Relaxed structures: Zr3PtCu2Al3

One point defect at a time was put into Zr3PtCu2Al3: Pt-on-Al antisite; Cu vacancy; Zr vacancy. The perfect cell has 27 atoms. Its lattice was held, and the atoms relaxed.

Zr3PtCu2Al3 (P31m), relaxed in r2SCAN:
{"group": "P31m", "cell": {"a": 6.594, "c": 4.048}, "sites": [["Al", "3c", 0, 0.2497, 0.5002], ["Cu", "2b", "1/3", "2/3", 0.4997], ["Pt", "1a", 0, 0, 0.0001], ["Zr", "3c", 0, 0.5791, 0]]}

Zr3PtCu2Al3 (P31m), relaxed in PBEsol:
{"group": "P31m", "cell": {"a": 6.56, "c": 4.015}, "sites": [["Al", "3c", 0, 0.7489, 0.4999], ["Cu", "2b", "1/3", "2/3", 0.5001], ["Pt", "1a", 0, 0, 0.9999], ["Zr", "3c", 0, 0.4214, 0.0001]]}

Zr3PtCu2Al3 (P31m), relaxed in r2SCAN+SOC:
{"group": "P31m", "cell": {"a": 6.593, "c": 4.045}, "sites": [["Al", "3c", 0, 0.7505, 0.4999], ["Cu", "2b", "1/3", "2/3", 0.5003], ["Pt", "1a", 0, 0, 0.9999], ["Zr", "3c", 0, 0.4208, 0]]}

A neutral Pt-on-Al antisite in Zr3PtCu2Al3 (P31m), 27-atom cell, relaxed in r2SCAN:
27
Lattice="6.5941 0 4.0476 -3.2971 5.7107 4.0476 -3.2971 -5.7107 4.0476" pbc="T T T"
Al 0.783 -1.468 2.067
Al 0.783 1.468 2.067
Zr -1.42 -2.414 4.027
Pt -0.035 0 4.04
Zr 2.795 0 3.983
Zr -1.42 2.414 4.027
Cu 3.323 -1.889 6.031
Al 0.84 -1.412 6.04
Al 4.973 0 6.029
Al 0.84 1.412 6.04
Cu 3.323 1.889 6.031
Cu -0.096 -3.709 6.103
Cu -3.3 -1.875 6.085
Al -1.635 0 6.078
Cu -3.3 1.875 6.085
Cu -0.096 3.709 6.103
Zr 1.914 -3.355 8.037
Pt 0.125 0 8.03
Zr 1.914 3.355 8.037
Zr 2.833 0 8.057
Zr -1.395 -2.335 8.159
Pt -6.43 0 8.176
Zr -3.739 0 8.2
Zr -1.395 2.335 8.159
Al 0.763 -1.396 10.106
Al 0.763 1.396 10.106
Pt -1.708 0 10.164

A neutral Pt-on-Al antisite in Zr3PtCu2Al3 (P31m), 27-atom cell, relaxed in PBEsol:
27
Lattice="6.5596 0 4.0149 -3.2798 5.6808 4.0149 -3.2798 -5.6808 4.0149" pbc="T T T"
Al 0.783 -1.467 2.052
Al 0.783 1.467 2.052
Zr 2.782 0 3.949
Zr -1.418 -2.402 3.998
Pt -0.039 0 4.009
Zr -1.418 2.402 3.998
Cu -3.286 -1.865 6.036
Cu 3.307 -1.88 5.98
Al 0.841 -1.411 5.99
Al -1.636 0 6.031
Al 4.938 0 5.977
Al 0.841 1.411 5.99
Cu -3.286 1.865 6.036
Cu 3.307 1.88 5.98
Cu -0.091 -3.694 6.056
Cu -0.091 3.694 6.056
Zr 1.903 -3.335 7.969
Pt 0.119 0 7.968
Zr 2.823 0 7.992
Zr 1.903 3.335 7.969
Zr -1.392 -2.321 8.096
Pt -6.402 0 8.106
Zr -3.715 0 8.134
Zr -1.392 2.321 8.096
Al 0.769 -1.398 10.024
Al 0.769 1.398 10.024
Pt -1.701 0 10.08

A neutral Pt-on-Al antisite in Zr3PtCu2Al3 (P31m), 27-atom cell, relaxed in r2SCAN+SOC:
27
Lattice="6.5926 0 4.0446 -3.2963 5.7093 4.0446 -3.2963 -5.7093 4.0446" pbc="T T T"
Al 0.783 -1.465 2.064
Al 0.783 1.465 2.064
Zr -1.419 -2.412 4.024
Pt -0.034 0 4.038
Zr 2.795 0 3.98
Zr -1.419 2.412 4.024
Cu 3.322 -1.888 6.027
Al 0.838 -1.41 6.036
Al 4.973 0 6.027
Al 0.838 1.41 6.036
Cu 3.322 1.888 6.027
Cu -0.095 -3.709 6.098
Cu -3.299 -1.876 6.08
Al -1.633 0 6.073
Cu -3.299 1.876 6.08
Cu -0.095 3.709 6.098
Zr 1.912 -3.356 8.03
Pt 0.122 0 8.027
Zr 1.912 3.356 8.03
Zr 2.831 0 8.053
Zr -1.395 -2.334 8.155
Pt -6.432 0 8.167
Zr -3.74 0 8.194
Zr -1.395 2.334 8.155
Al 0.765 -1.396 10.099
Al 0.765 1.396 10.099
Pt -1.707 0 10.155

A neutral Cu vacancy in Zr3PtCu2Al3 (P31m), 27-atom cell, relaxed in r2SCAN:
{"group": "R3", "cell": {"a": 11.421, "c": 12.143}, "sites": [["Al", "9b", 0.0797, 0.5831, 0.1664], ["Al", "9b", 0.083, 0.5835, 0.8342], ["Al", "9b", 0.0832, 0.5817, 0.4994], ["Cu", "3a", 0, 0, 0.1714], ["Cu", "3a", 0, 0, 0.8289], ["Cu", "9b", 0.0008, 0.3324, 0.5], ["Pt", "9b", 0.0005, 0.6686, 0.0001], ["Zr", "9b", 0.1906, 0.0516, 0.0002], ["Zr", "9b", 0.1912, 0.4729, 0.0022], ["Zr", "9b", 0.1929, 0.4737, 0.3307]]}

A neutral Cu vacancy in Zr3PtCu2Al3 (P31m), 27-atom cell, relaxed in PBEsol:
{"group": "R3", "cell": {"a": 11.362, "c": 12.045}, "sites": [["Al", "9b", 0.0825, 0.5839, 0.1664], ["Al", "9b", 0.0834, 0.5813, 0.4997], ["Al", "9b", 0.0834, 0.583, 0.834], ["Cu", "3a", 0, 0, 0.1706], ["Cu", "3a", 0, 0, 0.8299], ["Cu", "9b", 0.0008, 0.3322, 0.4999], ["Pt", "9b", 0.0002, 0.6681, 0.0001], ["Zr", "9b", 0.1907, 0.0516, 0.0002], ["Zr", "9b", 0.1915, 0.4735, 0.0021], ["Zr", "9b", 0.1924, 0.0522, 0.6641]]}

A neutral Cu vacancy in Zr3PtCu2Al3 (P31m), 27-atom cell, relaxed in r2SCAN+SOC:
{"group": "R3", "cell": {"a": 11.419, "c": 12.134}, "sites": [["Al", "9b", 0.0794, 0.583, 0.8331], ["Al", "9b", 0.083, 0.5836, 0.5008], ["Al", "9b", 0.0831, 0.5817, 0.1661], ["Cu", "3a", 0, 0, 0.4956], ["Cu", "3a", 0, 0, 0.8381], ["Cu", "9b", 0.0008, 0.3325, 0.1666], ["Pt", "9b", 0.0005, 0.6686, 0.6667], ["Zr", "9b", 0.1906, 0.0518, 0.6669], ["Zr", "9b", 0.1913, 0.4728, 0.6689], ["Zr", "9b", 0.193, 0.0526, 0.3306]]}

A neutral Zr vacancy in Zr3PtCu2Al3 (P31m), 27-atom cell, relaxed in r2SCAN:
26
Lattice="6.5941 0 4.0476 -3.2971 5.7107 4.0476 -3.2971 -5.7107 4.0476" pbc="T T T"
Al 0.824 -1.409 2.02
Al -1.634 0 2.028
Al 0.824 1.409 2.02
Pt 0.007 0 4.044
Zr 2.78 0 4.043
Zr -1.396 -2.403 4.07
Zr -1.396 2.403 4.07
Cu -3.297 -1.911 6.033
Cu -3.297 1.911 6.033
Cu 0.011 -3.798 6.12
Cu 3.302 -1.89 6.055
Al 0.825 -1.41 6.064
Al -1.674 0 6.113
Al 0.825 1.41 6.064
Cu 3.302 1.89 6.055
Cu 0.011 3.798 6.12
Zr 1.918 -3.321 8.09
Zr -1.405 -2.413 8.082
Pt -6.567 0 8.099
Pt 0.001 0 8.095
Zr 2.79 0 8.105
Zr -1.405 2.413 8.082
Zr 1.918 3.321 8.09
Al 0.811 -1.414 10.129
Al -1.672 0 10.071
Al 0.811 1.414 10.129

A neutral Zr vacancy in Zr3PtCu2Al3 (P31m), 27-atom cell, relaxed in PBEsol:
26
Lattice="6.5596 0 4.0149 -3.2798 5.6808 4.0149 -3.2798 -5.6808 4.0149" pbc="T T T"
Al -1.638 0 2.009
Zr -1.385 -2.389 4.031
Pt 0.003 0 4.013
Zr 2.767 0 4.005
Zr -1.385 2.389 4.031
Al -2.45 -4.275 6.011
Cu -3.28 -1.905 5.99
Cu 3.283 -1.88 6.008
Al 0.827 -1.409 6.018
Al 0.827 1.409 6.018
Cu -3.28 1.905 5.99
Cu 3.283 1.88 6.008
Al -2.45 4.275 6.011
Cu 0.008 -3.776 6.064
Al -1.681 0 6.082
Cu 0.008 3.776 6.064
Zr 1.906 -3.301 8.026
Zr -1.396 -2.406 8.02
Pt -6.547 0 8.03
Pt 0.009 0 8.032
Zr 2.785 0 8.047
Zr -1.396 2.406 8.02
Zr 1.906 3.301 8.026
Al -1.682 0 9.976
Al 0.815 -1.414 10.051
Al 0.815 1.414 10.051

A neutral Zr vacancy in Zr3PtCu2Al3 (P31m), 27-atom cell, relaxed in r2SCAN+SOC:
26
Lattice="6.5926 0 4.0446 -3.2963 5.7093 4.0446 -3.2963 -5.7093 4.0446" pbc="T T T"
Al 0.826 -1.406 2.017
Al -1.633 0 2.026
Al 0.826 1.406 2.017
Pt 0.008 0 4.04
Zr 2.778 0 4.04
Zr -1.394 -2.401 4.065
Zr -1.394 2.401 4.065
Cu -3.295 -1.912 6.027
Cu -3.295 1.912 6.027
Cu 0.012 -3.796 6.116
Cu 3.3 -1.89 6.052
Al 0.824 -1.409 6.059
Al -1.672 0 6.109
Al 0.824 1.409 6.059
Cu 3.3 1.89 6.052
Cu 0.012 3.796 6.116
Zr 1.919 -3.322 8.087
Zr -1.405 -2.41 8.077
Pt -6.572 0 8.093
Pt 0.002 0 8.09
Zr 2.788 0 8.099
Zr -1.405 2.41 8.077
Zr 1.919 3.322 8.087
Al 0.811 -1.411 10.123
Al -1.672 0 10.064
Al 0.811 1.411 10.123
